Relaxed structures: FeCo9

A uniaxial stress strained FeCo9 along [1-100]. Positive strain is tensile. The atoms and the rest of the lattice relaxed, so that the only stress is the imposed one.

FeCo9 (P-6m2), +1.5% uniaxial strain along [1-100], spin-polarized, relaxed in PBE (VASP):
{"group": "Amm2", "cell": {"a": 20.245, "b": 2.472, "c": 4.377}, "sites": [["Co", "2a", 0, 0, 0.6639], ["Co", "4c", 0.0992, 0, 0.3347], ["Co", "4c", 0.1982, 0, 0.6632], ["Co", "4c", 0.2976, 0, 0.3354], ["Co", "4c", 0.3963, 0, 0.6634], ["Fe", "2b", 0.5, 0, 0.3427]]}

FeCo9 (P-6m2), +3% uniaxial strain along [1-100], spin-polarized, relaxed in PBE (VASP):
{"group": "Amm2", "cell": {"a": 20.191, "b": 2.458, "c": 4.441}, "sites": [["Co", "2a", 0, 0, 0.6613], ["Co", "4c", 0.0992, 0, 0.3365], ["Co", "4c", 0.1983, 0, 0.6605], ["Co", "4c", 0.2977, 0, 0.3373], ["Co", "4c", 0.3964, 0, 0.6605], ["Fe", "2b", 0.5, 0, 0.3491]]}

FeCo9 (P-6m2), +4.5% uniaxial strain along [1-100], spin-polarized, relaxed in PBE (VASP):
{"group": "Amm2", "cell": {"a": 20.128, "b": 2.446, "c": 4.506}, "sites": [["Co", "2a", 0, 0, 0.6589], ["Co", "4c", 0.0992, 0, 0.3385], ["Co", "4c", 0.1983, 0, 0.6587], ["Co", "4c", 0.2978, 0, 0.339], ["Co", "4c", 0.3965, 0, 0.6575], ["Fe", "2b", 0.5, 0, 0.3537]]}

FeCo9 (P-6m2), +4.5% uniaxial strain along [1-100], other dimensions held, spin-polarized, relaxed in PBE (VASP):
{"group": "Amm2", "cell": {"a": 20.291, "b": 2.49, "c": 4.506}, "sites": [["Co", "2a", 0, 0, 0.6607], ["Co", "4c", 0.0992, 0, 0.3366], ["Co", "4c", 0.1981, 0, 0.6601], ["Co", "4c", 0.2977, 0, 0.3373], ["Co", "4c", 0.3961, 0, 0.6596], ["Fe", "2b", 0.5, 0, 0.3522]]}
